Relaxed structures: Ta2Nb6AsP7

One point defect at a time was put into Ta2Nb6AsP7: Nb vacancy (site 6 of 6); Nb interstitial. The perfect cell has 32 atoms. Its lattice was held, and the atoms relaxed.

Ta2Nb6AsP7 (Pm), relaxed in BEEF-vdW (VASP):
{"group": "Pm", "cell": {"a": 6.718, "b": 3.355, "c": 11.965, "beta": 106.28}, "sites": [["As", "1a", 0.5402, 0, 0.5807], ["Nb", "1a", 0.2511, 0, 0.0021], ["Nb", "1a", 0.3733, 0, 0.7534], ["Nb", "1a", 0.7505, 0, 0.001], ["Nb", "1a", 0.8803, 0, 0.7536], ["Nb", "1b", 0.2381, 0.5, 0.496], ["Nb", "1b", 0.3742, 0.5, 0.2494], ["P", "1a", 0.0424, 0, 0.5848], ["P", "1a", 0.1639, 0, 0.3302], ["P", "1a", 0.6661, 0, 0.3307], ["P", "1b", 0.0411, 0.5, 0.0827], ["P", "1b", 0.1677, 0.5, 0.8355], ["P", "1b", 0.5413, 0.5, 0.0828], ["P", "1b", 0.6668, 0.5, 0.8339], ["Ta", "1b", 0.7592, 0.5, 0.4963], ["Ta", "1b", 0.8742, 0.5, 0.248]]}

A neutral Nb vacancy (site 6 of 6) in Ta2Nb6AsP7 (Pm), 32-atom cell, relaxed in r2SCAN (VASP):
31
Lattice="0 6.6909 0 -6.6962 0 0.0008 3.3468 -3.3455 11.4936" pbc="T T T"
Nb -5.02 1.638 0.018
Nb -1.673 1.66 0.022
Nb -1.673 5.031 0.022
Nb -5.02 5.053 0.018
P -3.37 0 1.024
P 0.026 0 1.025
P -3.31 3.345 0.96
P -0.034 3.345 0.958
Ta -5.02 0 2.879
Ta -5.022 3.345 2.868
Nb -1.67 3.345 2.902
P -3.344 1.694 3.797
P 0.001 1.693 3.784
P -3.344 4.997 3.797
P 0.001 4.998 3.784
Ta -3.484 0 5.667
Nb 0.123 0 5.661
Ta -3.415 3.345 5.691
Nb 0.058 3.345 5.688
P 1.673 -1.691 6.722
As -1.678 -1.636 6.651
As -1.678 1.636 6.651
P 1.673 1.691 6.722
Nb -3.374 -1.667 8.642
Nb 0.02 -1.667 8.641
Nb -3.374 1.667 8.642
Nb 0.02 1.667 8.641
P -1.676 0 9.611
P 1.671 0 9.607
P -1.676 3.345 9.574
P 1.672 3.345 9.598

A neutral Nb vacancy (site 6 of 6) in Ta2Nb6AsP7 (Pm), 32-atom cell, relaxed in PBEsol (VASP):
31
Lattice="0 6.6543 0 -6.6666 0 0.0019 3.33 -3.3271 11.3428" pbc="T T T"
Nb -5 1.627 0.021
Nb -1.667 1.651 0.02
Nb -5 5.027 0.021
Nb -1.667 5.003 0.02
P -3.304 3.327 0.939
P -0.028 3.327 0.938
P -3.336 0 1.023
P 0.004 0 1.025
Ta -4.999 0 2.842
Ta -4.999 3.327 2.834
Nb -1.664 3.327 2.857
P -3.311 1.666 3.731
P -0.015 1.667 3.724
P -3.311 4.989 3.731
P -0.015 4.987 3.724
Ta -3.457 0 5.602
Nb 0.107 0 5.598
Ta -3.391 3.327 5.618
Nb 0.047 3.327 5.616
P 1.662 -1.688 6.628
As -1.669 -1.626 6.568
As -1.669 1.626 6.568
P 1.662 1.688 6.628
Nb -3.36 -1.659 8.536
Nb 0.019 -1.659 8.537
Nb -3.36 1.659 8.536
Nb 0.019 1.659 8.537
P -1.67 3.327 9.449
P -1.67 0 9.486
P 1.663 0 9.479
P 1.664 3.327 9.472

A neutral Nb vacancy (site 6 of 6) in Ta2Nb6AsP7 (Pm), 32-atom cell, relaxed in BEEF-vdW (VASP):
31
Lattice="0 6.7092 0 -6.7179 0 0.0013 3.3568 -3.3546 11.4841" pbc="T T T"
Nb -5.036 1.64 0.021
Nb -1.678 1.665 0.023
Nb -1.678 5.044 0.023
Nb -5.036 5.069 0.021
P -3.369 0 1.03
P 0.014 0 1.032
P -3.326 3.355 0.953
P -0.029 3.355 0.951
Ta -5.036 0 2.874
Ta -5.038 3.355 2.869
Nb -1.674 3.355 2.897
P -3.344 1.688 3.784
P -0.008 1.688 3.775
P -3.344 5.021 3.784
P -0.008 5.021 3.775
Ta -3.497 0 5.665
Nb 0.123 0 5.66
Ta -3.436 3.355 5.684
Nb 0.066 3.355 5.681
As -1.683 -1.643 6.646
As -1.683 1.643 6.646
P 1.676 -1.695 6.719
P 1.676 1.695 6.719
Nb -3.386 -1.672 8.64
Nb 0.02 -1.672 8.639
Nb -3.386 1.672 8.64
Nb 0.02 1.672 8.639
P -1.683 0 9.603
P 1.676 0 9.599
P -1.683 3.355 9.566
P 1.677 3.355 9.59

A neutral Nb interstitial in Ta2Nb6AsP7 (Pm), 32-atom cell, relaxed in r2SCAN (VASP):
33
Lattice="0 6.6909 0 -6.6962 0 0.0008 3.3468 -3.3455 11.4936" pbc="T T T"
Nb -1.77 1.656 0.087
Nb -1.77 5.035 0.087
Nb -5.161 1.752 0.216
Nb -5.161 4.939 0.216
P -0.087 0 1.025
P -3.455 0 1.106
P -3.404 3.345 1.053
P -0.168 3.345 1.051
Ta -5.118 0 2.918
Nb -1.742 0 2.939
Ta -5.104 3.345 2.907
Nb -1.755 3.345 2.941
P -3.435 1.685 3.82
P -0.055 1.688 3.828
P -3.435 5.006 3.82
P -0.055 5.002 3.828
Ta -3.501 0 5.655
Nb 0.164 0 5.662
Ta -3.355 3.345 5.726
Nb 0.002 3.345 5.751
As -1.672 -1.47 6.538
As -1.672 1.47 6.538
P 1.732 -1.705 6.705
P 1.732 1.705 6.705
P -1.624 3.345 7.975
Nb 0.104 -1.506 8.539
Nb 0.104 1.506 8.539
Nb -3.337 -1.648 8.69
Nb -3.337 1.648 8.69
P 1.771 3.345 9.633
P -1.692 0 9.687
P 1.737 0 9.683
Nb -0.744 3.345 10.157

A neutral Nb interstitial in Ta2Nb6AsP7 (Pm), 32-atom cell, relaxed in PBEsol (VASP):
33
Lattice="0 6.6543 0 -6.6666 0 0.0019 3.33 -3.3271 11.3428" pbc="T T T"
Nb -1.77 1.641 0.082
Nb -1.77 5.014 0.082
Nb -5.145 1.743 0.215
Nb -5.145 4.911 0.215
P -0.09 0 1.007
P -3.388 3.327 1.03
P -0.174 3.327 1.031
P -3.44 0 1.1
Ta -5.103 0 2.887
Nb -1.738 0 2.908
Ta -5.086 3.327 2.87
Nb -1.754 3.327 2.906
P -3.423 1.677 3.765
P -0.063 1.682 3.775
P -3.423 4.977 3.765
P -0.063 4.973 3.775
Ta -3.494 0 5.587
Nb 0.185 0 5.59
Ta -3.324 3.327 5.669
Nb 0.001 3.327 5.69
As -1.658 -1.44 6.445
As -1.658 1.44 6.445
P 1.727 -1.703 6.623
P 1.727 1.703 6.623
P -1.612 3.327 7.841
Nb 0.105 -1.499 8.432
Nb 0.105 1.499 8.432
Nb -3.315 -1.649 8.581
Nb -3.315 1.649 8.581
P 1.751 3.327 9.498
P -1.677 0 9.561
P 1.74 0 9.558
Nb -0.759 3.327 10.027

A neutral Nb interstitial in Ta2Nb6AsP7 (Pm), 32-atom cell, relaxed in BEEF-vdW (VASP):
33
Lattice="0 6.7092 0 -6.7179 0 0.0013 3.3568 -3.3546 11.4841" pbc="T T T"
Nb -1.783 1.656 0.085
Nb -1.783 5.053 0.085
Nb -5.185 1.76 0.22
Nb -5.185 4.949 0.22
P -0.091 0 1.021
P -3.415 3.355 1.048
P -0.177 3.355 1.048
P -3.469 0 1.108
Ta -5.142 0 2.917
Nb -1.751 0 2.94
Ta -5.125 3.355 2.906
Nb -1.766 3.355 2.941
P -3.449 1.69 3.812
P -0.061 1.694 3.824
P -3.449 5.019 3.812
P -0.061 5.015 3.824
Ta -3.523 0 5.648
Nb 0.185 0 5.656
Ta -3.358 3.355 5.729
Nb 0.005 3.355 5.754
As -1.672 -1.459 6.527
As -1.672 1.459 6.527
P 1.742 -1.716 6.705
P 1.742 1.716 6.705
P -1.62 3.355 7.95
Nb 0.11 -1.509 8.533
Nb 0.11 1.509 8.533
Nb -3.34 -1.66 8.69
Nb -3.34 1.66 8.69
P 1.769 3.355 9.62
P -1.688 0 9.681
P 1.751 0 9.678
Nb -0.758 3.355 10.15
